Relaxed structures: LiBSe2

Films of LiBSe2 with (11-20) faces were cut to different thicknesses. Each has the bulk's composition, and bare surfaces. Indices refer to the conventional cell of the ordered crystal (P3m1). The in-plane lattice was held at the bulk's, and all atoms relaxed.

The (11-20) surface of LiBSe2 (P3m1), 3.5 Å film, relaxed in LDA (VASP):
8
Lattice="6.4616 0 0 0 6.0714 0 0 0 14.7527" pbc="T T F"
Se 4.418 1.068 6.107
Li 3.316 5.042 6.679
Se 0.681 5.2 6.836
B 6.091 0.833 6.961
B 6.091 3.868 7.791
Se 0.681 2.164 7.916
Li 3.316 2.006 8.073
Se 4.418 4.104 8.646

The (11-20) surface of LiBSe2 (P3m1), 5.3 Å film, relaxed in LDA (VASP):
12
Lattice="6.4616 0 0 0 6.0714 0 0 0 16.5053" pbc="T T F"
Se 4.555 1.239 5.965
Li 3.252 5.174 6.302
Se 0.557 5.035 6.567
B 6.118 0.723 6.853
Li 3.574 1.826 8.253
Se 0.582 2.012 8.253
Se 4.202 4.149 8.253
B 6.196 4.099 8.253
B 6.118 0.723 9.653
Se 0.557 5.035 9.939
Li 3.252 5.174 10.204
Se 4.555 1.239 10.54

The (11-20) surface of LiBSe2 (P3m1), 7.0 Å film, relaxed in LDA (VASP):
16
Lattice="6.4616 0 0 0 6.0714 0 0 0 18.258" pbc="T T F"
Se 4.599 1.186 5.828
Li 3.335 5.168 6.244
Se 0.658 5.102 6.733
B 6.104 0.773 6.857
Li 3.362 1.878 7.941
Se 0.557 2.004 8.215
B 6.177 4.049 8.242
Se 4.222 4.125 8.189
B 6.177 1.013 10.015
Se 0.557 5.04 10.042
Se 4.222 1.09 10.069
Li 3.362 4.914 10.317
B 6.104 3.809 11.401
Se 0.658 2.066 11.525
Li 3.335 2.132 12.014
Se 4.599 4.222 12.43

The (11-20) surface of LiBSe2 (P3m1), 8.8 Å film, relaxed in LDA (VASP):
20
Lattice="6.4616 0 0 0 6.0714 0 0 0 20.0106" pbc="T T F"
Se 4.896 1.339 5.543
Li 4.779 4.884 5.731
Se 0.559 5.104 6.844
B 6.112 0.829 6.875
Li 3.41 1.772 7.682
Se 3.914 4.181 7.887
B 5.845 4.114 8.278
Se 0.328 2.053 8.364
B 5.845 1.022 10.005
Se 3.906 1.174 10.005
Se 0.165 5.004 10.005
Li 2.93 4.961 10.005
Se 0.328 2.053 11.647
B 5.845 4.114 11.732
Se 3.914 4.181 12.124
Li 3.41 1.772 12.328
B 6.112 0.829 13.136
Se 0.559 5.104 13.167
Li 4.779 4.884 14.28
Se 4.896 1.339 14.467
